Relaxed structures: AuCuSn2

In AuCuSn2, every Cu atom was replaced by Ni or Ag. Each began in the structure of AuCuSn2, and the atoms and the lattice relaxed within its symmetry.

AuNiSn2 (P-6m2), relaxed in PBE (VASP):
{"group": "P-6m2", "cell": {"a": 4.158, "c": 10.888}, "sites": [["Au", "2g", 0, 0, 0.1402], ["Ni", "2g", 0, 0, 0.3868], ["Sn", "1c", "1/3", "2/3", 0], ["Sn", "1d", "1/3", "2/3", 0.5], ["Sn", "2i", "2/3", "1/3", 0.2843]]}

AuAgSn2 (P-6m2), held on the lattice of AuCuSn2, relaxed in PBE (VASP):
{"group": "P-6m2", "cell": {"a": 4.31, "c": 10.712}, "sites": [["Ag", "2g", 0, 0, 0.3765], ["Au", "2g", 0, 0, 0.1266], ["Sn", "1c", "1/3", "2/3", 0], ["Sn", "1d", "1/3", "2/3", 0.5], ["Sn", "2i", "2/3", "1/3", 0.2498]]}
